Relaxed structures: ZrIrSi

In ZrIrSi, every Zr atom was replaced by Nb or Hf. Each began in the structure of ZrIrSi, and the atoms and the lattice relaxed within its symmetry.

ZrIrSi (Pnma), relaxed in vdW-DF2 (VASP):
{"group": "Pnma", "cell": {"a": 6.699, "b": 4.056, "c": 7.605}, "sites": [["Ir", "4c", 0.1545, 0.25, 0.4327], ["Si", "4c", 0.2222, 0.75, 0.6176], ["Zr", "4c", 0.0187, 0.25, 0.8182]]}

ZrIrSi (Pnma), relaxed in HSE06 (our DFT code):
{"group": "Pnma", "cell": {"a": 6.547, "b": 3.951, "c": 7.365}, "sites": [["Ir", "4c", 0.1497, 0.25, 0.434], ["Si", "4c", 0.2212, 0.75, 0.6172], ["Zr", "4c", 0.0169, 0.25, 0.8166]]}

HfIrSi (Pnma), relaxed in vdW-DF2 (VASP):
{"group": "Pnma", "cell": {"a": 6.61, "b": 4.033, "c": 7.587}, "sites": [["Hf", "4c", 0.0207, 0.25, 0.8199], ["Ir", "4c", 0.1575, 0.25, 0.4333], ["Si", "4c", 0.224, 0.75, 0.6196]]}

NbIrSi (Pnma), held on the lattice of ZrIrSi, relaxed in r2SCAN (our DFT code):
{"group": "Pnma", "cell": {"a": 6.568, "b": 3.962, "c": 7.395}, "sites": [["Ir", "4c", 0.1434, 0.25, 0.4356], ["Nb", "4c", 0.0218, 0.25, 0.8252], ["Si", "4c", 0.2289, 0.75, 0.6214]]}

NbIrSi (Pnma), held on the lattice of ZrIrSi, relaxed in PBEsol (our DFT code):
{"group": "Pnma", "cell": {"a": 6.52, "b": 3.941, "c": 7.367}, "sites": [["Ir", "4c", 0.1439, 0.25, 0.4371], ["Nb", "4c", 0.0225, 0.25, 0.8245], ["Si", "4c", 0.2304, 0.75, 0.622]]}

NbIrSi (Pnma), held on the lattice of ZrIrSi, relaxed in HSE06 (our DFT code):
{"group": "Pnma", "cell": {"a": 6.548, "b": 3.95, "c": 7.366}, "sites": [["Ir", "4c", 0.1425, 0.25, 0.4357], ["Nb", "4c", 0.0212, 0.25, 0.8253], ["Si", "4c", 0.2291, 0.75, 0.6215]]}
